Zr4HgC2Bi (P-6m2)

This crystal was modelled from Zr4ZnC2Bi (P-6m2) by replacing Zn by Hg.

How was it computed?
The geometry is from r2SCAN (VASP, 520 eV cutoff) under symmetry constraints. Single-point runs followed with the hybrid HSE06 (VASP). Values from PBEsol (VASP) and the machine-learned potential MACE-MPA-0 follow a separate relaxation.

Computing times, on virtual CPUs of a shared Intel Xeon server
Method | k-points | One run
r2SCAN (VASP) | 12×12×3 | 3 min on 6 CPUs
PBEsol (VASP) | 12×12×3 | 2.5 min on 1 CPU
LAK (VASP) | 12×12×3 | 4.9 min on 16 CPUs
HSE06 (VASP) | 10×10×2 | 13 min on 16 CPUs
MACE-MPA-0 | n/a | under 1 s on 1 CPU
One run is the wall time to compute the 8-atom cell from scratch, at fixed geometry with those k-points, plus any analysis of its bands, orbitals and charges, which differs between methods. HSE06 (VASP) takes its exact exchange from every second k-point along each axis.

The formation energy's elemental references include diamond-cubic C. Optical values are for the mean permittivity over polarisations, from direct transitions, broadened by 0.1 eV or more, and lack excitons, local fields and phonons. They have a k-mesh of their own (18×18×4), which can leave them a few per cent off. Free electrons have Gaussian fillings of 0.2 eV here, and an assumed damping of 0.1 eV. In tests on known metals, the reflectance of orange or red light was typically 5 points off, but up to 30 in coloured ones such as copper and gold. In tests on known crystals, the index and extinction at 193 nm were typically 0.1 off, and at times 0.6. HSE06 tends to make a metal's bands too wide and its moments too large, so a GGA is often nearer to measurement. The density of states is a broadened average over interpolated bands, and can be 20% or more from the value at the Fermi level itself.

Where are the atoms?
Hexagonal, P-6m2 (No. 187), with a = 3.408 Å, c = 14.647 Å
C 2h (1/3, 2/3, 0.2489)
Hg 1e (2/3, 1/3, 0)
Zr 2i (2/3, 1/3, 0.3328), 2g (0, 0, 0.1653)
Bi 1b (0, 0, 1/2)

What does the calculation predict?
Formation energy (eV/atom): r2SCAN gives −0.767, PBEsol gives −0.730, MACE-MPA-0 gives −0.690
Volume per atom (Å³): r2SCAN gives 18.42, PBEsol gives 17.90, MACE-MPA-0 gives 18.41
Reflectance at 589 nm (%): r2SCAN gives 53.9, PBEsol gives 51.6
Refractive index at 589 nm: r2SCAN gives 2.42, PBEsol gives 2.58
Extinction coefficient at 193 nm: r2SCAN gives 2.16, PBEsol gives 2.31
Bulk modulus (GPa): MACE-MPA-0 gives 124
Density of states at E_F (states/eV per atom): r2SCAN gives 0.48, HSE06 gives 0.35, PBEsol gives 0.53

It has no band gap in r2SCAN, and the states at the Fermi level are mainly Zr d. It has none in HSE06 either.

What is known of its stability?
At 0 K, MACE-MPA-0 finds no imaginary vibration in a supercell of 32 atoms.